Relaxed structures: Pt4SSe7

In Pt4SSe7, every Pt atom was replaced by Zr, Sn or Hf. Each began in the structure of Pt4SSe7, and the atoms and the lattice relaxed within its symmetry.

Pt4SSe7 (P3m1), relaxed in BEEF-vdW (VASP) (doubtful: it relaxed to a cell whose proportions differ from the given one's by over 8%):
{"group": "P3m1", "cell": {"a": 3.745, "c": 23.862}, "sites": [["Pt", "1a", 0, 0, 0.0067], ["Pt", "1a", 0, 0, 0.2442], ["Pt", "1a", 0, 0, 0.498], ["Pt", "1a", 0, 0, 0.7528], ["S", "1b", "1/3", "2/3", 0.0565], ["Se", "1b", "1/3", "2/3", 0.3004], ["Se", "1b", "1/3", "2/3", 0.5542], ["Se", "1b", "1/3", "2/3", 0.8089], ["Se", "1c", "2/3", "1/3", 0.1882], ["Se", "1c", "2/3", "1/3", 0.4419], ["Se", "1c", "2/3", "1/3", 0.6966], ["Se", "1c", "2/3", "1/3", 0.9516]]}

Zr4SSe7 (P3m1), relaxed in r2SCAN+D3(BJ) (our DFT code):
{"group": "P3m1", "cell": {"a": 3.771, "c": 24.524}, "sites": [["S", "1b", "1/3", "2/3", 0.0605], ["Se", "1b", "1/3", "2/3", 0.3115], ["Se", "1b", "1/3", "2/3", 0.5636], ["Se", "1b", "1/3", "2/3", 0.8157], ["Se", "1c", "2/3", "1/3", 0.1833], ["Se", "1c", "2/3", "1/3", 0.4353], ["Se", "1c", "2/3", "1/3", 0.6873], ["Se", "1c", "2/3", "1/3", 0.9396], ["Zr", "1a", 0, 0, 0.0048], ["Zr", "1a", 0, 0, 0.2474], ["Zr", "1a", 0, 0, 0.4995], ["Zr", "1a", 0, 0, 0.7515]]}

Zr4SSe7 (P3m1), relaxed in rVV10 (our DFT code):
{"group": "P3m1", "cell": {"a": 3.806, "c": 24.54}, "sites": [["S", "1b", "1/3", "2/3", 0.0613], ["Se", "1b", "1/3", "2/3", 0.3126], ["Se", "1b", "1/3", "2/3", 0.5648], ["Se", "1b", "1/3", "2/3", 0.817], ["Se", "1c", "2/3", "1/3", 0.1819], ["Se", "1c", "2/3", "1/3", 0.434], ["Se", "1c", "2/3", "1/3", 0.6863], ["Se", "1c", "2/3", "1/3", 0.9385], ["Zr", "1a", 0, 0, 0.0052], ["Zr", "1a", 0, 0, 0.2472], ["Zr", "1a", 0, 0, 0.4994], ["Zr", "1a", 0, 0, 0.7517]]}

Zr4SSe7 (P3m1), relaxed in BEEF-vdW (VASP):
{"group": "P3m1", "cell": {"a": 3.799, "c": 26.45}, "sites": [["S", "1b", "1/3", "2/3", 0.0564], ["Se", "1b", "1/3", "2/3", 0.3081], ["Se", "1b", "1/3", "2/3", 0.5597], ["Se", "1b", "1/3", "2/3", 0.8115], ["Se", "1c", "2/3", "1/3", 0.1876], ["Se", "1c", "2/3", "1/3", 0.4392], ["Se", "1c", "2/3", "1/3", 0.6909], ["Se", "1c", "2/3", "1/3", 0.9433], ["Zr", "1a", 0, 0, 0.0047], ["Zr", "1a", 0, 0, 0.2478], ["Zr", "1a", 0, 0, 0.4995], ["Zr", "1a", 0, 0, 0.7512]]}

Sn4SSe7 (P3m1), relaxed in r2SCAN+D3(BJ) (our DFT code):
{"group": "P3m1", "cell": {"a": 3.804, "c": 24.768}, "sites": [["S", "1b", "1/3", "2/3", 0.0617], ["Se", "1b", "1/3", "2/3", 0.3106], ["Se", "1b", "1/3", "2/3", 0.5631], ["Se", "1b", "1/3", "2/3", 0.8155], ["Se", "1c", "2/3", "1/3", 0.183], ["Se", "1c", "2/3", "1/3", 0.4355], ["Se", "1c", "2/3", "1/3", 0.6878], ["Se", "1c", "2/3", "1/3", 0.9408], ["Sn", "1a", 0, 0, 0.0043], ["Sn", "1a", 0, 0, 0.2467], ["Sn", "1a", 0, 0, 0.4993], ["Sn", "1a", 0, 0, 0.7516]]}

Sn4SSe7 (P3m1), relaxed in BEEF-vdW (VASP):
{"group": "P3m1", "cell": {"a": 3.88, "c": 26.857}, "sites": [["S", "1b", "1/3", "2/3", 0.0577], ["Se", "1b", "1/3", "2/3", 0.3068], ["Se", "1b", "1/3", "2/3", 0.5596], ["Se", "1b", "1/3", "2/3", 0.8111], ["Se", "1c", "2/3", "1/3", 0.1871], ["Se", "1c", "2/3", "1/3", 0.4399], ["Se", "1c", "2/3", "1/3", 0.6914], ["Se", "1c", "2/3", "1/3", 0.9446], ["Sn", "1a", 0, 0, 0.0041], ["Sn", "1a", 0, 0, 0.2469], ["Sn", "1a", 0, 0, 0.4997], ["Sn", "1a", 0, 0, 0.7512]]}

Hf4SSe7 (P3m1), relaxed in r2SCAN+D3(BJ) (our DFT code):
{"group": "P3m1", "cell": {"a": 3.736, "c": 24.673}, "sites": [["Hf", "1a", 0, 0, 0.0048], ["Hf", "1a", 0, 0, 0.2473], ["Hf", "1a", 0, 0, 0.4994], ["Hf", "1a", 0, 0, 0.7515], ["S", "1b", "1/3", "2/3", 0.06], ["Se", "1b", "1/3", "2/3", 0.3107], ["Se", "1b", "1/3", "2/3", 0.5628], ["Se", "1b", "1/3", "2/3", 0.8149], ["Se", "1c", "2/3", "1/3", 0.184], ["Se", "1c", "2/3", "1/3", 0.436], ["Se", "1c", "2/3", "1/3", 0.6881], ["Se", "1c", "2/3", "1/3", 0.9405]]}

Hf4SSe7 (P3m1), relaxed in rVV10 (our DFT code):
{"group": "P3m1", "cell": {"a": 3.778, "c": 24.633}, "sites": [["Hf", "1a", 0, 0, 0.0051], ["Hf", "1a", 0, 0, 0.2471], ["Hf", "1a", 0, 0, 0.4994], ["Hf", "1a", 0, 0, 0.7517], ["S", "1b", "1/3", "2/3", 0.061], ["Se", "1b", "1/3", "2/3", 0.3119], ["Se", "1b", "1/3", "2/3", 0.5641], ["Se", "1b", "1/3", "2/3", 0.8164], ["Se", "1c", "2/3", "1/3", 0.1824], ["Se", "1c", "2/3", "1/3", 0.4347], ["Se", "1c", "2/3", "1/3", 0.6869], ["Se", "1c", "2/3", "1/3", 0.9393]]}

Hf4SSe7 (P3m1), relaxed in BEEF-vdW (VASP):
{"group": "P3m1", "cell": {"a": 3.763, "c": 26.528}, "sites": [["Hf", "1a", 0, 0, 0.0049], ["Hf", "1a", 0, 0, 0.2474], ["Hf", "1a", 0, 0, 0.4995], ["Hf", "1a", 0, 0, 0.7513], ["S", "1b", "1/3", "2/3", 0.0563], ["Se", "1b", "1/3", "2/3", 0.3071], ["Se", "1b", "1/3", "2/3", 0.5591], ["Se", "1b", "1/3", "2/3", 0.811], ["Se", "1c", "2/3", "1/3", 0.1877], ["Se", "1c", "2/3", "1/3", 0.4398], ["Se", "1c", "2/3", "1/3", 0.6916], ["Se", "1c", "2/3", "1/3", 0.9442]]}

Sn4SSe7 (P3m1), held on the lattice of Pt4SSe7, relaxed in r2SCAN+D3(BJ) (our DFT code):
{"group": "P3m1", "cell": {"a": 3.706, "c": 20.904}, "sites": [["S", "1b", "1/3", "2/3", 0.0717], ["Se", "1b", "1/3", "2/3", 0.3192], ["Se", "1b", "1/3", "2/3", 0.5726], ["Se", "1b", "1/3", "2/3", 0.8259], ["Se", "1c", "2/3", "1/3", 0.1722], ["Se", "1c", "2/3", "1/3", 0.4253], ["Se", "1c", "2/3", "1/3", 0.6786], ["Se", "1c", "2/3", "1/3", 0.9323], ["Sn", "1a", 0, 0, 0.0056], ["Sn", "1a", 0, 0, 0.2455], ["Sn", "1a", 0, 0, 0.4989], ["Sn", "1a", 0, 0, 0.7522]]}

Sn4SSe7 (P3m1), held on the lattice of Pt4SSe7, relaxed in rVV10 (our DFT code):
{"group": "P3m1", "cell": {"a": 3.802, "c": 20.521}, "sites": [["S", "1b", "1/3", "2/3", 0.0742], ["Se", "1b", "1/3", "2/3", 0.3219], ["Se", "1b", "1/3", "2/3", 0.5755], ["Se", "1b", "1/3", "2/3", 0.8287], ["Se", "1c", "2/3", "1/3", 0.1697], ["Se", "1c", "2/3", "1/3", 0.4223], ["Se", "1c", "2/3", "1/3", 0.6756], ["Se", "1c", "2/3", "1/3", 0.9299], ["Sn", "1a", 0, 0, 0.0058], ["Sn", "1a", 0, 0, 0.2453], ["Sn", "1a", 0, 0, 0.4988], ["Sn", "1a", 0, 0, 0.7523]]}

Sn4SSe7 (P3m1), held on the lattice of Pt4SSe7, relaxed in BEEF-vdW (VASP) (doubtful: it relaxed to a cell whose proportions differ from the given one's by over 8%):
{"group": "P3m1", "cell": {"a": 3.746, "c": 23.845}, "sites": [["S", "1b", "1/3", "2/3", 0.0659], ["Se", "1b", "1/3", "2/3", 0.3147], ["Se", "1b", "1/3", "2/3", 0.5673], ["Se", "1b", "1/3", "2/3", 0.8202], ["Se", "1c", "2/3", "1/3", 0.1784], ["Se", "1c", "2/3", "1/3", 0.4308], ["Se", "1c", "2/3", "1/3", 0.6837], ["Se", "1c", "2/3", "1/3", 0.9368], ["Sn", "1a", 0, 0, 0.0048], ["Sn", "1a", 0, 0, 0.2464], ["Sn", "1a", 0, 0, 0.499], ["Sn", "1a", 0, 0, 0.7519]]}
